Relaxed structures: Hf2TaAu

In Hf2TaAu, one Ta atom in 8 was replaced by Mn or Mo. All runs used one cell of 32 atoms, in which the atoms and the lattice relaxed.

Hf2TaAu (P4/mmm), relaxed in r2SCAN:
{"group": "P4/mmm", "cell": {"a": 3.343, "c": 7.005}, "sites": [["Au", "1d", 0.5, 0.5, 0.5], ["Hf", "2g", 0, 0, 0.2466], ["Ta", "1c", 0.5, 0.5, 0]]}

Hf2TaAu (P4/mmm), relaxed in PBEsol:
{"group": "P4/mmm", "cell": {"a": 3.347, "c": 6.805}, "sites": [["Au", "1d", 0.5, 0.5, 0.5], ["Hf", "2g", 0, 0, 0.2458], ["Ta", "1c", 0.5, 0.5, 0]]}

Hf2TaAu (P4/mmm), relaxed in r2SCAN+rVV10:
{"group": "P4/mmm", "cell": {"a": 3.337, "c": 6.947}, "sites": [["Au", "1d", 0.5, 0.5, 0.5], ["Hf", "2g", 0, 0, 0.247], ["Ta", "1c", 0.5, 0.5, 0]]}

Mn substituting for Ta in Hf2TaAu (P4/mmm), 1 in 8, relaxed in r2SCAN (doubtful: a missing or small moment may come from starting with too little spin, or none):
{"group": "I4/mmm", "cell": {"a": 9.492, "c": 13.712}, "sites": [["Au", "4d", 0, 0.5, 0.25], ["Au", "4e", 0, 0, 0.2534], ["Au", "8f", 0.25, 0.25, 0.25], ["Hf", "16n", 0, 0.2415, 0.1176], ["Hf", "16n", 0, 0.2518, 0.3746], ["Mn", "2a", 0, 0, 0], ["Ta", "2b", 0, 0, 0.5], ["Ta", "4c", 0, 0.5, 0], ["Ta", "8h", 0.246, 0.246, 0.5]]}

Mn substituting for Ta in Hf2TaAu (P4/mmm), 1 in 8, relaxed in PBEsol:
{"group": "I4/mmm", "cell": {"a": 9.454, "c": 13.477}, "sites": [["Au", "4d", 0, 0.5, 0.25], ["Au", "4e", 0, 0, 0.2545], ["Au", "8f", 0.25, 0.25, 0.25], ["Hf", "16n", 0, 0.2412, 0.1181], ["Hf", "16n", 0, 0.2519, 0.3756], ["Mn", "2a", 0, 0, 0], ["Ta", "2b", 0, 0, 0.5], ["Ta", "4c", 0, 0.5, 0], ["Ta", "8h", 0.2472, 0.2472, 0.5]]}

Mn substituting for Ta in Hf2TaAu (P4/mmm), 1 in 8, relaxed in r2SCAN+rVV10 (doubtful: a missing or small moment may come from starting with too little spin, or none):
{"group": "I4/mmm", "cell": {"a": 9.467, "c": 13.613}, "sites": [["Au", "4d", 0, 0.5, 0.25], ["Au", "4e", 0, 0, 0.2534], ["Au", "8f", 0.25, 0.25, 0.25], ["Hf", "16n", 0, 0.2415, 0.118], ["Hf", "16n", 0, 0.2519, 0.3745], ["Mn", "2a", 0, 0, 0], ["Ta", "2b", 0, 0, 0.5], ["Ta", "4c", 0, 0.5, 0], ["Ta", "8h", 0.2461, 0.2461, 0.5]]}

Mo substituting for Ta in Hf2TaAu (P4/mmm), 1 in 8, relaxed in r2SCAN:
{"group": "I4/mmm", "cell": {"a": 9.526, "c": 13.718}, "sites": [["Au", "4d", 0, 0.5, 0.25], ["Au", "4e", 0, 0, 0.2507], ["Au", "8f", 0.25, 0.25, 0.25], ["Hf", "16n", 0, 0.2461, 0.1194], ["Hf", "16n", 0, 0.2508, 0.3749], ["Mo", "2a", 0, 0, 0], ["Ta", "2b", 0, 0, 0.5], ["Ta", "4c", 0, 0.5, 0], ["Ta", "8h", 0.2456, 0.2456, 0.5]]}

Mo substituting for Ta in Hf2TaAu (P4/mmm), 1 in 8, relaxed in PBEsol:
{"group": "I4/mmm", "cell": {"a": 9.509, "c": 13.411}, "sites": [["Au", "4d", 0, 0.5, 0.25], ["Au", "4e", 0, 0, 0.2511], ["Au", "8f", 0.25, 0.25, 0.25], ["Hf", "16n", 0, 0.2461, 0.12], ["Hf", "16n", 0, 0.2507, 0.3757], ["Mo", "2a", 0, 0, 0], ["Ta", "2b", 0, 0, 0.5], ["Ta", "4c", 0, 0.5, 0], ["Ta", "8h", 0.2469, 0.2469, 0.5]]}

Mo substituting for Ta in Hf2TaAu (P4/mmm), 1 in 8, relaxed in r2SCAN+rVV10:
{"group": "I4/mmm", "cell": {"a": 9.51, "c": 13.59}, "sites": [["Au", "4d", 0, 0.5, 0.25], ["Au", "4e", 0, 0, 0.2507], ["Au", "8f", 0.25, 0.25, 0.25], ["Hf", "16n", 0, 0.2462, 0.1199], ["Hf", "16n", 0, 0.2508, 0.3748], ["Mo", "2a", 0, 0, 0], ["Ta", "2b", 0, 0, 0.5], ["Ta", "4c", 0, 0.5, 0], ["Ta", "8h", 0.2459, 0.2459, 0.5]]}
